Monoclinic Ba2Mn2NiF10 from first principles

The starting structure is that of Ba2Mg2MnF10 (C2/m), with Mn replaced by Ni, and Mg replaced by Mn.

Method
VASP relaxed the atoms and the lattice in PBE+U, with PBE PAW potentials (F, Mn_pv, Ni_pv, Ba_sv_GW), a 520 eV cutoff, Gaussian smearing of 0.05 eV, U = 3.9 eV on Mn d, U = 6.2 eV on Ni d and 4×4×3 k-points along the computed cell's own vectors. r2SCAN was run once at that geometry, with no U, from the same starting spins. The spins are collinear and spin–orbit coupling is left out, so no moment has an orbital part. An atom's moment is the part within a sphere round it, so the atoms' moments needn't add up to the cell's. In a test, such moments on V to Ni lay typically 0.2 to 0.4 μB from measured ordered moments. In a test, a search of spin orders like the one below ended with antiparallel spins for three in four known antiferromagnets, and with parallel ones for seven in eight ferromagnets.

Computing times, on virtual CPUs of a shared server
Method | k-points | Work | Runs | Total CPU time
PBE+U (VASP) | 4×4×3 | 1 cell of 30 atoms, relaxed | 6 | 26 h
r2SCAN (VASP) | 4×4×3 | 1 cell of 30 atoms, fixed geometry | 1 | 14 h
A total includes any relaxation, mostly from another method's geometry, and further runs for band edges, spin states, other properties or references, whose cells and meshes can differ.

The PBE+U formation energy is against the pure elements, each relaxed by the same method but with no U on Mn or Ni. It includes the fitted corrections of Wang et al. (2021) that the Materials Project uses: −0.462 eV for each F, −1.668 eV for each Mn and −2.541 eV for each Ni. In a test on known compounds, such values lay typically 0.05 eV per atom from measured enthalpies, and over 0.18 in one case of ten. It doesn't show whether the crystal is stable against other compounds.

Results
Property | Method and value
Net spin moment of the 30-atom cell | PBE+U gives 0.00 μB, r2SCAN gives 0.00 μB
Formation energy | PBE+U gives −3.326 eV/atom
Volume | PBE+U gives 14.71 Å³ per atom

In PBE+U the state given has antiparallel spins that cancel, and a gap at the computed k-points. Its spins started with sizes of 5 μB on Mn and 3 μB on Ni. The crystal was first relaxed from a start with parallel spins, and two other patterns of signs were then tried at that geometry. The lower lay 13 meV per atom of Mn or Ni below the first state, so it was relaxed in its turn and is the one given. The first had parallel spins, with a net moment of 24.00 μB for this cell. An order that wasn't tried may lie lower. The relaxation kept the symmetry of the atoms and their starting spins. Any distortions of under 0.02 Å were then averaged out.

Structure
The crystal is monoclinic (C2/m). Its 30-atom cell in POSCAR format:
Ba2Mn2NiF10
1.0
9.5906 -3.1491 0.0604
9.5906 3.1491 0.0604
-2.9359 0 7.2883
F Mn Ni Ba
20 4 2 4
Direct
0.3887 0.8421 0.0366
0.6113 0.1579 0.9634
0.1579 0.6113 0.9634
0.8421 0.3887 0.0366
0.5109 0.5109 0.197
0.4891 0.4891 0.803
0.0215 0.0215 0.1895
0.9785 0.9785 0.8105
0.5 0 0
0 0.5 0
0.1335 0.1335 0.7386
0.8665 0.8665 0.2614
0.218 0.782 0.5
0.782 0.218 0.5
0.3819 0.9131 0.4691
0.6181 0.0869 0.5309
0.0869 0.6181 0.5309
0.9131 0.3819 0.4691
0.2448 0.2448 0.3036
0.7552 0.7552 0.6964
0.2591 0.7409 0
0.7409 0.2591 0
0.1775 0.1775 0.0266
0.8225 0.8225 0.9734
0.0749 0.0749 0.4636
0.9251 0.9251 0.5364
0.2797 0.2797 0.6758
0.7203 0.7203 0.3242
0.3874 0.3874 0.2928
0.6126 0.6126 0.7072

Spin moments in μB, in the same order of atoms:
PBE+U: 0.04 −0.04 0.00 0.00 0.00 0.00 −0.02 0.02 0.00 0.00 0.00 0.00 0.00 0.00 −0.02 0.02 0.02 −0.02 0.02 −0.02 4.67 −4.67 4.66 −4.66 −1.84 1.84 0.00 0.00 0.00 0.00
r2SCAN: 0.06 −0.06 0.00 0.00 0.00 0.00 −0.03 0.03 0.00 0.00 −0.01 0.01 0.00 0.00 −0.04 0.04 0.04 −0.04 0.04 −0.04 4.61 −4.61 4.58 −4.58 −1.75 1.75 0.00 0.00 0.00 0.00